Relaxed structures: Ru5Pt3

In Ru5Pt3, every Pt atom was replaced by Al or Cu. Each began in the structure of Ru5Pt3, and the atoms and the lattice relaxed within its symmetry.

Ru5Pt3 (P-6m2), relaxed in r2SCAN-L (VASP):
{"group": "P-6m2", "cell": {"a": 2.743, "c": 17.852}, "sites": [["Pt", "1d", "1/3", "2/3", 0.5], ["Pt", "2i", "2/3", "1/3", 0.3639], ["Ru", "1c", "1/3", "2/3", 0], ["Ru", "2h", "1/3", "2/3", 0.2369], ["Ru", "2i", "2/3", "1/3", 0.1209]]}

Ru5Al3 (P-6m2), unstable to distortion according to a learned potential, relaxed in PBEsol (our DFT code):
{"group": "P-6m2", "cell": {"a": 2.742, "c": 17.134}, "sites": [["Al", "1d", "1/3", "2/3", 0.5], ["Al", "2i", "2/3", "1/3", 0.3626], ["Ru", "1c", "1/3", "2/3", 0], ["Ru", "2h", "1/3", "2/3", 0.2439], ["Ru", "2i", "2/3", "1/3", 0.122]]}

Ru5Al3 (P-6m2), unstable to distortion according to a learned potential, relaxed in r2SCAN-L (VASP):
{"group": "P-6m2", "cell": {"a": 2.768, "c": 17.087}, "sites": [["Al", "1d", "1/3", "2/3", 0.5], ["Al", "2i", "2/3", "1/3", 0.3663], ["Ru", "1c", "1/3", "2/3", 0], ["Ru", "2h", "1/3", "2/3", 0.2477], ["Ru", "2i", "2/3", "1/3", 0.1239]]}

Ru5Cu3 (P-6m2), relaxed in PBEsol (our DFT code):
{"group": "P-6m2", "cell": {"a": 2.661, "c": 16.703}, "sites": [["Cu", "1d", "1/3", "2/3", 0.5], ["Cu", "2i", "2/3", "1/3", 0.381], ["Ru", "1c", "1/3", "2/3", 0], ["Ru", "2h", "1/3", "2/3", 0.2532], ["Ru", "2i", "2/3", "1/3", 0.129]]}

Ru5Cu3 (P-6m2), relaxed in r2SCAN-L (VASP):
{"group": "P-6m2", "cell": {"a": 2.693, "c": 16.898}, "sites": [["Cu", "1d", "1/3", "2/3", 0.5], ["Cu", "2i", "2/3", "1/3", 0.381], ["Ru", "1c", "1/3", "2/3", 0], ["Ru", "2h", "1/3", "2/3", 0.253], ["Ru", "2i", "2/3", "1/3", 0.1289]]}

Ru5Cu3 (P-6m2), held on the lattice of Ru5Pt3, relaxed in r2SCAN (our DFT code):
{"group": "P-6m2", "cell": {"a": 2.722, "c": 17.725}, "sites": [["Cu", "1d", "1/3", "2/3", 0.5], ["Cu", "2i", "2/3", "1/3", 0.3742], ["Ru", "1c", "1/3", "2/3", 0], ["Ru", "2h", "1/3", "2/3", 0.2442], ["Ru", "2i", "2/3", "1/3", 0.1252]]}

Ru5Cu3 (P-6m2), held on the lattice of Ru5Pt3, relaxed in PBEsol (our DFT code):
{"group": "P-6m2", "cell": {"a": 2.711, "c": 17.608}, "sites": [["Cu", "1d", "1/3", "2/3", 0.5], ["Cu", "2i", "2/3", "1/3", 0.3744], ["Ru", "1c", "1/3", "2/3", 0], ["Ru", "2h", "1/3", "2/3", 0.2449], ["Ru", "2i", "2/3", "1/3", 0.1254]]}

Ru5Cu3 (P-6m2), held on the lattice of Ru5Pt3, relaxed in r2SCAN-L (VASP):
{"group": "P-6m2", "cell": {"a": 2.743, "c": 17.852}, "sites": [["Cu", "1d", "1/3", "2/3", 0.5], ["Cu", "2i", "2/3", "1/3", 0.374], ["Ru", "1c", "1/3", "2/3", 0], ["Ru", "2h", "1/3", "2/3", 0.2442], ["Ru", "2i", "2/3", "1/3", 0.125]]}
